BaPbHfSnO6 (P4mm)

BaPbHfSnO6 was derived from BaPbSn2O6 (P4/mmm; itself made from BaTiO3 by substitution) by making a 1 + 1 superlattice of Sn and Hf (001) planes.

How was it computed?
r2SCAN: meta-GGA DFT (VASP), gave the structure
HSE06@PBE: hybrid DFT (GPAW), at the r2SCAN geometry
PBEsol: plane-wave DFT (VASP), relaxed for itself

Computing times, on virtual CPUs of a shared server
Method | k-points | One run
r2SCAN (VASP) | 6×6×3 | not given
r2SCAN (GPAW) | 6×6×3 | 4.9 min on 4 CPUs
PBEsol (VASP) | 6×6×3 | not given
SCAN (VASP) | 6×6×3 | not given
HSE06@PBE (GPAW) | 4×4×2 | 2.8 min on 4 CPUs
One run is the wall time to compute the 10-atom cell from scratch, at fixed geometry with those k-points, plus any analysis of its bands, orbitals and charges, which differs between methods.

A machine-learned potential finds that this structure, once disturbed, distorts and gains at least 8 meV per atom. Spin-orbit coupling is left out of the properties listed below, though the crystal holds Pb.

Where are the atoms?
The crystal is tetragonal (P4mm). Its primitive cell in POSCAR format:
BaPbHfSnO6
1.0
4.1349 0 0
0 4.1349 0
0 0 8.2177
O Hf Sn Ba Pb
6 1 1 1 1
Direct
0 0 0.0021
0.5 0 0.7465
0 0.5 0.7465
0 0 0.4974
0.5 0 0.2408
0 0.5 0.2408
0 0 0.7557
0 0 0.2495
0.5 0.5 0.5061
0.5 0.5 0.0147

Hf has 6 O at 2.02 to 2.12 Å; Sn has 6 O at 2.03 to 2.07 Å.

What does the calculation predict?
Property | r2SCAN | HSE06@PBE | PBEsol
Band gap (eV) | 3.19 | 4.16 | 2.53
Formation energy (eV/atom) | −2.675 | n/a | −2.500
Volume per atom (Å³) | 14.05 | n/a | 13.94
Harmonic-mean electron mass (m_e) | 0.428 | n/a | 0.422

In r2SCAN the gap is indirect; the valence edge is mainly O p.

What is known of its stability?
At 0 K, the machine-learned potential SevenNet-0 finds it unstable, with imaginary vibration at the zone centre (down to 73i cm⁻¹).